Relaxed structures: GaS

In GaS, one Ga atom in 14 was replaced by Sc, Hf or Ta. All runs used one cell of 28 atoms, in which the atoms and the lattice relaxed.

Sc substituting for Ga in GaS (R-3m), 1 in 14, relaxed in r2SCAN+D3(BJ):
{"group": "R3", "cell": {"a": 9.625, "c": 22.647}, "sites": [["Ga", "3a", 0, 0, 0.0342], ["Ga", "9b", 0.0388, 0.8109, 0.6176], ["Ga", "9b", 0.0481, 0.8078, 0.7249], ["Ga", "9b", 0.1409, 0.4286, 0.0561], ["Ga", "9b", 0.1434, 0.4369, 0.9495], ["S", "3a", 0, 0, 0.2346], ["S", "3a", 0, 0, 0.7736], ["S", "9b", 0.0457, 0.8098, 0.4355], ["S", "9b", 0.0543, 0.7806, 0.9004], ["S", "9b", 0.1382, 0.4328, 0.2367], ["S", "9b", 0.1485, 0.4367, 0.7632], ["Sc", "3a", 0, 0, 0.906]]}

Sc substituting for Ga in GaS (R-3m), 1 in 14, relaxed in rVV10:
{"group": "R3", "cell": {"a": 9.825, "c": 22.716}, "sites": [["Ga", "3a", 0, 0, 0.0311], ["Ga", "9b", 0.0401, 0.8122, 0.6171], ["Ga", "9b", 0.0497, 0.8067, 0.7259], ["Ga", "9b", 0.1396, 0.4282, 0.0573], ["Ga", "9b", 0.1433, 0.4375, 0.9492], ["S", "3a", 0, 0, 0.2333], ["S", "3a", 0, 0, 0.7746], ["S", "9b", 0.0447, 0.8091, 0.4371], ["S", "9b", 0.0538, 0.783, 0.9004], ["S", "9b", 0.1391, 0.4325, 0.2354], ["S", "9b", 0.1482, 0.4368, 0.7648], ["Sc", "3a", 0, 0, 0.8996]]}

Sc substituting for Ga in GaS (R-3m), 1 in 14, relaxed in r2SCAN+D3(BJ)-ATM:
{"group": "R3", "cell": {"a": 9.633, "c": 22.739}, "sites": [["Ga", "3a", 0, 0, 0.9657], ["Ga", "9b", 0.0399, 0.2298, 0.717], ["Ga", "9b", 0.0457, 0.2381, 0.6108], ["Ga", "9b", 0.1412, 0.7147, 0.942], ["Ga", "9b", 0.1442, 0.7055, 0.0489], ["S", "3a", 0, 0, 0.2268], ["S", "3a", 0, 0, 0.765], ["S", "9b", 0.0388, 0.2339, 0.4297], ["S", "9b", 0.0452, 0.2301, 0.9038], ["S", "9b", 0.114, 0.7209, 0.766], ["S", "9b", 0.1431, 0.7125, 0.2315], ["Sc", "3a", 0, 0, 0.0933]]}

Hf substituting for Ga in GaS (R-3m), 1 in 14, relaxed in r2SCAN+D3(BJ):
{"group": "R3", "cell": {"a": 9.623, "c": 22.452}, "sites": [["Ga", "3a", 0, 0, 0.9677], ["Ga", "9b", 0.0388, 0.2288, 0.7176], ["Ga", "9b", 0.0467, 0.2375, 0.6102], ["Ga", "9b", 0.1429, 0.7135, 0.9401], ["Ga", "9b", 0.146, 0.7037, 0.0485], ["Hf", "3a", 0, 0, 0.0969], ["S", "3a", 0, 0, 0.2198], ["S", "3a", 0, 0, 0.7669], ["S", "9b", 0.038, 0.2342, 0.4309], ["S", "9b", 0.0442, 0.2273, 0.9044], ["S", "9b", 0.1145, 0.7201, 0.7678], ["S", "9b", 0.1441, 0.7132, 0.23]]}

Hf substituting for Ga in GaS (R-3m), 1 in 14, relaxed in rVV10:
{"group": "R3", "cell": {"a": 9.838, "c": 22.623}, "sites": [["Ga", "3a", 0, 0, 0.031], ["Ga", "9b", 0.0388, 0.8139, 0.6172], ["Ga", "9b", 0.0487, 0.8086, 0.7272], ["Ga", "9b", 0.1413, 0.4287, 0.0575], ["Ga", "9b", 0.1424, 0.4387, 0.9489], ["Hf", "3a", 0, 0, 0.9002], ["S", "3a", 0, 0, 0.2322], ["S", "3a", 0, 0, 0.7806], ["S", "9b", 0.0455, 0.8101, 0.4376], ["S", "9b", 0.0539, 0.7843, 0.8989], ["S", "9b", 0.1379, 0.4316, 0.2342], ["S", "9b", 0.1499, 0.4399, 0.7637]]}

Hf substituting for Ga in GaS (R-3m), 1 in 14, relaxed in r2SCAN+D3(BJ)-ATM:
{"group": "R3", "cell": {"a": 9.633, "c": 22.512}, "sites": [["Ga", "3a", 0, 0, 0.0321], ["Ga", "9b", 0.0371, 0.8127, 0.6183], ["Ga", "9b", 0.0468, 0.8097, 0.7265], ["Ga", "9b", 0.1425, 0.4291, 0.0563], ["Ga", "9b", 0.1433, 0.4378, 0.9492], ["Hf", "3a", 0, 0, 0.9031], ["S", "3a", 0, 0, 0.2334], ["S", "3a", 0, 0, 0.7802], ["S", "9b", 0.0465, 0.8108, 0.4364], ["S", "9b", 0.0534, 0.7812, 0.8991], ["S", "9b", 0.1372, 0.4325, 0.2361], ["S", "9b", 0.1503, 0.4394, 0.7619]]}

Ta substituting for Ga in GaS (R-3m), 1 in 14, spin-polarized, relaxed in r2SCAN+D3(BJ):
{"group": "R3", "cell": {"a": 9.542, "c": 23.148}, "sites": [["Ga", "3a", 0, 0, 0.0436], ["Ga", "9b", 0.0425, 0.8091, 0.6166], ["Ga", "9b", 0.0491, 0.8087, 0.7216], ["Ga", "9b", 0.1416, 0.4271, 0.0544], ["Ga", "9b", 0.1432, 0.4328, 0.9495], ["S", "3a", 0, 0, 0.2357], ["S", "3a", 0, 0, 0.7666], ["S", "9b", 0.0474, 0.81, 0.4329], ["S", "9b", 0.0519, 0.794, 0.8985], ["S", "9b", 0.1404, 0.4307, 0.2367], ["S", "9b", 0.1457, 0.4328, 0.7646], ["Ta", "3a", 0, 0, 0.9301]]}

Ta substituting for Ga in GaS (R-3m), 1 in 14, spin-polarized, relaxed in rVV10:
{"group": "R3", "cell": {"a": 9.742, "c": 23.058}, "sites": [["Ga", "3a", 0, 0, 0.9597], ["Ga", "9b", 0.0427, 0.2328, 0.7179], ["Ga", "9b", 0.0479, 0.2396, 0.6108], ["Ga", "9b", 0.1423, 0.7164, 0.9431], ["Ga", "9b", 0.1439, 0.7099, 0.0504], ["S", "3a", 0, 0, 0.23], ["S", "3a", 0, 0, 0.7665], ["S", "9b", 0.0438, 0.2361, 0.4317], ["S", "9b", 0.0452, 0.2313, 0.9009], ["S", "9b", 0.1282, 0.7183, 0.7701], ["S", "9b", 0.1434, 0.714, 0.2314], ["Ta", "3a", 0, 0, 0.0754]]}

Ta substituting for Ga in GaS (R-3m), 1 in 14, spin-polarized, relaxed in r2SCAN+D3(BJ)-ATM:
{"group": "R3", "cell": {"a": 9.552, "c": 23.282}, "sites": [["Ga", "3a", 0, 0, 0.0437], ["Ga", "9b", 0.0426, 0.8091, 0.6167], ["Ga", "9b", 0.0491, 0.8087, 0.7212], ["Ga", "9b", 0.1416, 0.427, 0.0541], ["Ga", "9b", 0.1432, 0.4328, 0.9497], ["S", "3a", 0, 0, 0.2363], ["S", "3a", 0, 0, 0.7659], ["S", "9b", 0.0474, 0.81, 0.4323], ["S", "9b", 0.0518, 0.7944, 0.8991], ["S", "9b", 0.1405, 0.4307, 0.2372], ["S", "9b", 0.1456, 0.4325, 0.7642], ["Ta", "3a", 0, 0, 0.9308]]}
